Relaxed structures: ReRh

The outermost plane of Rh on both faces of a (110) film of ReRh was replaced by Co, Cu or Pt. The film has 10 atoms in its cell. They relaxed, at the in-plane lattice that an earlier step gave it.

A (110) film of ReRh, about 10 Å thick ({100} on the underlying cubic axes), relaxed in PBE (VASP):
10
Lattice="3.9585 0 0 0 3.8107 0 0 0 20.6213" pbc="T T F"
Re 1.979 0 6.592
Rh 0 1.905 6.554
Re 1.979 1.905 8.267
Rh 0 0 8.431
Re 1.979 0 10.311
Rh 0 1.905 10.311
Rh 0 0 12.19
Re 1.979 1.905 12.354
Re 1.979 0 14.029
Rh 0 1.905 14.067

A (110) film of ReRh, about 10 Å thick ({100} on the underlying cubic axes), with Co for the outermost Rh, spin-polarized, relaxed in PBE (VASP):
10
Lattice="3.9585 0 0 0 3.8107 0 0 0 20.5197" pbc="T T F"
Re 1.979 0 6.563
Co 0 1.905 6.652
Re 1.979 1.905 8.188
Rh 0 0 8.383
Re 1.979 0 10.26
Rh 0 1.905 10.26
Rh 0 0 12.137
Re 1.979 1.905 12.332
Co 0 1.905 13.868
Re 1.979 0 13.956

A (110) film of ReRh, about 10 Å thick ({100} on the underlying cubic axes), with Cu for the outermost Rh, relaxed in PBE (VASP):
10
Lattice="3.9585 0 0 0 3.8107 0 0 0 20.5197" pbc="T T F"
Cu 0 1.905 6.514
Re 1.979 0 6.586
Re 1.979 1.905 8.218
Rh 0 0 8.4
Re 1.979 0 10.26
Rh 0 1.905 10.26
Rh 0 0 12.12
Re 1.979 1.905 12.301
Re 1.979 0 13.934
Cu 0 1.905 14.006

A (110) film of ReRh, about 10 Å thick ({100} on the underlying cubic axes), with Pt for the outermost Rh, relaxed in PBE (VASP):
10
Lattice="3.9585 0 0 0 3.8107 0 0 0 20.5197" pbc="T T F"
Re 1.979 0 6.518
Pt 0 1.905 6.467
Re 1.979 1.905 8.227
Rh 0 0 8.393
Re 1.979 0 10.26
Rh 0 1.905 10.26
Rh 0 0 12.127
Re 1.979 1.905 12.292
Re 1.979 0 14.002
Pt 0 1.905 14.052
